Relaxed structures: WAlC2

In WAlC2, every Al atom was replaced by Si or Hf. Each began in the structure of WAlC2, and the atoms and the lattice relaxed within its symmetry.

WAlC2 (P3m1), relaxed in WC (GPAW):
{"group": "P3m1", "cell": {"a": 3.294, "c": 5.331}, "sites": [["Al", "1a", 0, 0, 0.8847], ["C", "1a", 0, 0, 0.4963], ["C", "1c", "2/3", "1/3", 0.0039], ["W", "1c", "2/3", "1/3", 0.3652]]}

WSiC2 (P3m1), relaxed in WC (GPAW):
{"group": "P3m1", "cell": {"a": 3.092, "c": 5.586}, "sites": [["C", "1a", 0, 0, 0.5309], ["C", "1c", "2/3", "1/3", 0.9831], ["Si", "1a", 0, 0, 0.878], ["W", "1c", "2/3", "1/3", 0.358]]}

WSiC2 (P3m1), relaxed in optB88-vdW (CP2K):
{"group": "P3m1", "cell": {"a": 3.111, "c": 5.622}, "sites": [["C", "1a", 0, 0, 0.5318], ["C", "1c", "2/3", "1/3", 0.9814], ["Si", "1a", 0, 0, 0.878], ["W", "1c", "2/3", "1/3", 0.3588]]}

WHfC2 (P-6m2), relaxed in r2SCAN (our DFT code):
{"group": "P-6m2", "cell": {"a": 3.712, "c": 4.41}, "sites": [["C", "1d", "1/3", "2/3", 0.5], ["C", "1e", "2/3", "1/3", 0], ["Hf", "1f", "2/3", "1/3", 0.5], ["W", "1c", "1/3", "2/3", 0]]}

WHfC2 (P-6m2), relaxed in PBEsol (our DFT code):
{"group": "P-6m2", "cell": {"a": 3.697, "c": 4.381}, "sites": [["C", "1d", "1/3", "2/3", 0.5], ["C", "1e", "2/3", "1/3", 0], ["Hf", "1f", "2/3", "1/3", 0.5], ["W", "1c", "1/3", "2/3", 0]]}

WHfC2 (P-6m2), relaxed in WC (GPAW):
{"group": "P-6m2", "cell": {"a": 3.703, "c": 4.395}, "sites": [["C", "1d", "1/3", "2/3", 0.5], ["C", "1e", "2/3", "1/3", 0], ["Hf", "1f", "2/3", "1/3", 0.5], ["W", "1c", "1/3", "2/3", 0]]}

WHfC2 (P-6m2), relaxed in optB88-vdW (CP2K):
{"group": "P-6m2", "cell": {"a": 3.719, "c": 4.427}, "sites": [["C", "1d", "1/3", "2/3", 0.5], ["C", "1e", "2/3", "1/3", 0], ["Hf", "1f", "2/3", "1/3", 0.5], ["W", "1c", "1/3", "2/3", 0]]}

WSiC2 (P3m1), held on the lattice of WAlC2, relaxed in r2SCAN (our DFT code):
{"group": "P3m1", "cell": {"a": 3.308, "c": 5.319}, "sites": [["C", "1a", 0, 0, 0.5202], ["C", "1c", "2/3", "1/3", 0.9814], ["Si", "1a", 0, 0, 0.8773], ["W", "1c", "2/3", "1/3", 0.371]]}

WSiC2 (P3m1), held on the lattice of WAlC2, relaxed in PBEsol (our DFT code):
{"group": "P3m1", "cell": {"a": 3.293, "c": 5.329}, "sites": [["C", "1a", 0, 0, 0.5204], ["C", "1c", "2/3", "1/3", 0.9817], ["Si", "1a", 0, 0, 0.8786], ["W", "1c", "2/3", "1/3", 0.3693]]}

WSiC2 (P3m1), held on the lattice of WAlC2, relaxed in WC (GPAW):
{"group": "P3m1", "cell": {"a": 3.294, "c": 5.331}, "sites": [["C", "1a", 0, 0, 0.52], ["C", "1c", "2/3", "1/3", 0.9821], ["Si", "1a", 0, 0, 0.8784], ["W", "1c", "2/3", "1/3", 0.3695]]}

WSiC2 (P3m1), held on the lattice of WAlC2, relaxed in optB88-vdW (CP2K):
{"group": "P3m1", "cell": {"a": 3.312, "c": 5.365}, "sites": [["C", "1a", 0, 0, 0.5211], ["C", "1c", "2/3", "1/3", 0.982], ["Si", "1a", 0, 0, 0.8769], ["W", "1c", "2/3", "1/3", 0.3699]]}
